Relaxed structures: K3Sc3Se2STe3

A uniaxial stress strained K3Sc3Se2STe3 along [100]. Positive strain is tensile. Indices refer to the conventional cell of the ordered crystal (Cm). On the hexagonal axes of the simpler crystal in which S and Se aren't told apart, [100] is of the type <10-10>. The atoms and the rest of the lattice relaxed, so that the only stress is the imposed one.

K3Sc3Se2STe3 (Cm), relaxed in r2SCAN+SOC:
{"group": "Cm", "cell": {"a": 7.12, "b": 12.331, "c": 8.18, "beta": 106.88}, "sites": [["K", "2a", 0.0064, 0, 0.9988], ["K", "4b", 0.4953, 0.1631, 0.9965], ["S", "2a", 0.2348, 0, 0.7039], ["Sc", "2a", 0.0045, 0.5, 0.5375], ["Sc", "4b", 0.0168, 0.1626, 0.5384], ["Se", "4b", 0.239, 0.3335, 0.7167], ["Te", "2a", 0.2708, 0.5, 0.3188], ["Te", "4b", 0.274, 0.1687, 0.3188]]}

K3Sc3Se2STe3 (Cm), -0.8% uniaxial strain along [100], relaxed in r2SCAN:
{"group": "Cm", "cell": {"a": 7.063, "b": 12.358, "c": 8.196, "beta": 106.91}, "sites": [["K", "2a", 0.0068, 0, 0.9988], ["K", "4b", 0.4954, 0.1632, 0.9965], ["S", "2a", 0.2351, 0, 0.7041], ["Sc", "2a", 0.0044, 0.5, 0.5374], ["Sc", "4b", 0.0165, 0.1626, 0.5383], ["Se", "4b", 0.2393, 0.3336, 0.7169], ["Te", "2a", 0.2705, 0.5, 0.3186], ["Te", "4b", 0.2737, 0.1687, 0.3187]]}

K3Sc3Se2STe3 (Cm), -0.8% uniaxial strain along [100], relaxed in PBEsol:
{"group": "Cm", "cell": {"a": 6.958, "b": 12.175, "c": 8.133, "beta": 106.81}, "sites": [["K", "2a", 0.4932, 0.5, 0.0008], ["K", "4b", 0.0047, 0.3368, 0.0038], ["S", "2a", 0.2648, 0.5, 0.2955], ["Sc", "2a", 0.4958, 0, 0.4621], ["Sc", "4b", 0.4829, 0.3376, 0.4608], ["Se", "4b", 0.2608, 0.1664, 0.2831], ["Te", "2a", 0.2302, 0, 0.6823], ["Te", "4b", 0.2263, 0.331, 0.6821]]}

K3Sc3Se2STe3 (Cm), -0.8% uniaxial strain along [100], relaxed in r2SCAN+SOC:
{"group": "Cm", "cell": {"a": 7.063, "b": 12.358, "c": 8.197, "beta": 106.91}, "sites": [["K", "2a", 0.0068, 0, 0.9988], ["K", "4b", 0.4954, 0.1632, 0.9964], ["S", "2a", 0.2351, 0, 0.7041], ["Sc", "2a", 0.0044, 0.5, 0.5375], ["Sc", "4b", 0.0166, 0.1626, 0.5384], ["Se", "4b", 0.2393, 0.3336, 0.7169], ["Te", "2a", 0.2705, 0.5, 0.3185], ["Te", "4b", 0.2736, 0.1687, 0.3187]]}

K3Sc3Se2STe3 (Cm), +0.8% uniaxial strain along [100], relaxed in r2SCAN:
{"group": "Cm", "cell": {"a": 7.177, "b": 12.307, "c": 8.164, "beta": 106.87}, "sites": [["K", "2a", 0.006, 0, 0.9989], ["K", "4b", 0.4952, 0.1632, 0.9966], ["S", "2a", 0.2345, 0, 0.7037], ["Sc", "2a", 0.0046, 0.5, 0.5375], ["Sc", "4b", 0.0171, 0.1626, 0.5383], ["Se", "4b", 0.2386, 0.3335, 0.7165], ["Te", "2a", 0.2712, 0.5, 0.3191], ["Te", "4b", 0.2743, 0.1687, 0.319]]}

K3Sc3Se2STe3 (Cm), +0.8% uniaxial strain along [100], relaxed in PBEsol:
{"group": "Cm", "cell": {"a": 7.07, "b": 12.124, "c": 8.098, "beta": 106.73}, "sites": [["K", "2a", 0.006, 0, 0.9994], ["K", "4b", 0.4951, 0.1632, 0.9964], ["S", "2a", 0.2347, 0, 0.704], ["Sc", "2a", 0.0043, 0.5, 0.538], ["Sc", "4b", 0.0176, 0.1624, 0.5392], ["Se", "4b", 0.2387, 0.3336, 0.7164], ["Te", "2a", 0.2704, 0.5, 0.3183], ["Te", "4b", 0.2742, 0.169, 0.3181]]}

K3Sc3Se2STe3 (Cm), +0.8% uniaxial strain along [100], relaxed in r2SCAN+SOC:
{"group": "Cm", "cell": {"a": 7.177, "b": 12.307, "c": 8.164, "beta": 106.87}, "sites": [["K", "2a", 0.494, 0.5, 0.0011], ["K", "4b", 0.0048, 0.3369, 0.0035], ["S", "2a", 0.2655, 0.5, 0.2963], ["Sc", "2a", 0.4954, 0, 0.4625], ["Sc", "4b", 0.4828, 0.3374, 0.4616], ["Se", "4b", 0.2614, 0.1665, 0.2835], ["Te", "2a", 0.2288, 0, 0.681], ["Te", "4b", 0.2257, 0.3313, 0.6811]]}

K3Sc3Se2STe3 (Cm), +1.6% uniaxial strain along [100], relaxed in r2SCAN:
{"group": "Cm", "cell": {"a": 7.234, "b": 12.283, "c": 8.148, "beta": 106.88}, "sites": [["K", "2a", 0.4945, 0.5, 0.001], ["K", "4b", 0.005, 0.3368, 0.0034], ["S", "2a", 0.2659, 0.5, 0.2964], ["Sc", "2a", 0.4952, 0, 0.4625], ["Sc", "4b", 0.4825, 0.3374, 0.4617], ["Se", "4b", 0.2618, 0.1665, 0.2837], ["Te", "2a", 0.2285, 0, 0.6807], ["Te", "4b", 0.2254, 0.3313, 0.6809]]}

K3Sc3Se2STe3 (Cm), +1.6% uniaxial strain along [100], relaxed in PBEsol:
{"group": "Cm", "cell": {"a": 7.126, "b": 12.1, "c": 8.081, "beta": 106.72}, "sites": [["K", "2a", 0.4944, 0.5, 0.0005], ["K", "4b", 0.005, 0.3368, 0.0036], ["S", "2a", 0.2655, 0.5, 0.2962], ["Sc", "2a", 0.4957, 0, 0.4619], ["Sc", "4b", 0.4821, 0.3376, 0.4609], ["Se", "4b", 0.2616, 0.1664, 0.2838], ["Te", "2a", 0.2293, 0, 0.6814], ["Te", "4b", 0.2255, 0.3309, 0.6817]]}

K3Sc3Se2STe3 (Cm), +1.6% uniaxial strain along [100], relaxed in r2SCAN+SOC:
{"group": "Cm", "cell": {"a": 7.234, "b": 12.283, "c": 8.148, "beta": 106.88}, "sites": [["K", "2a", 0.4945, 0.5, 0.0011], ["K", "4b", 0.005, 0.3369, 0.0034], ["S", "2a", 0.2658, 0.5, 0.2965], ["Sc", "2a", 0.4952, 0, 0.4625], ["Sc", "4b", 0.4825, 0.3374, 0.4617], ["Se", "4b", 0.2618, 0.1665, 0.2837], ["Te", "2a", 0.2285, 0, 0.6807], ["Te", "4b", 0.2254, 0.3313, 0.681]]}

K3Sc3Se2STe3 (Cm), +1.6% uniaxial strain along [100], other dimensions held, relaxed in r2SCAN:
{"group": "Cm", "cell": {"a": 7.234, "b": 12.332, "c": 8.191, "beta": 107.13}, "sites": [["K", "2a", 0.0054, 0, 0.9991], ["K", "4b", 0.4953, 0.1633, 0.9966], ["S", "2a", 0.2346, 0, 0.7028], ["Sc", "2a", 0.0047, 0.5, 0.5375], ["Sc", "4b", 0.0175, 0.1626, 0.5382], ["Se", "4b", 0.2387, 0.3335, 0.7157], ["Te", "2a", 0.2709, 0.5, 0.32], ["Te", "4b", 0.2741, 0.1686, 0.3198]]}

K3Sc3Se2STe3 (Cm), +1.6% uniaxial strain along [100], other dimensions held, relaxed in PBEsol:
{"group": "Cm", "cell": {"a": 7.126, "b": 12.148, "c": 8.126, "beta": 107.02}, "sites": [["K", "2a", 0.4945, 0.5, 0.0004], ["K", "4b", 0.0047, 0.3367, 0.0036], ["S", "2a", 0.265, 0.5, 0.297], ["Sc", "2a", 0.4958, 0, 0.4619], ["Sc", "4b", 0.4821, 0.3376, 0.461], ["Se", "4b", 0.2611, 0.1664, 0.2845], ["Te", "2a", 0.2301, 0, 0.6807], ["Te", "4b", 0.2261, 0.331, 0.681]]}

K3Sc3Se2STe3 (Cm), +1.6% uniaxial strain along [100], other dimensions held, relaxed in r2SCAN+SOC:
{"group": "Cm", "cell": {"a": 7.233, "b": 12.331, "c": 8.191, "beta": 107.13}, "sites": [["K", "2a", 0.0054, 0, 0.999], ["K", "4b", 0.4952, 0.1632, 0.9965], ["S", "2a", 0.2346, 0, 0.7028], ["Sc", "2a", 0.0047, 0.5, 0.5375], ["Sc", "4b", 0.0175, 0.1626, 0.5382], ["Se", "4b", 0.2387, 0.3335, 0.7157], ["Te", "2a", 0.2709, 0.5, 0.32], ["Te", "4b", 0.2741, 0.1686, 0.3197]]}
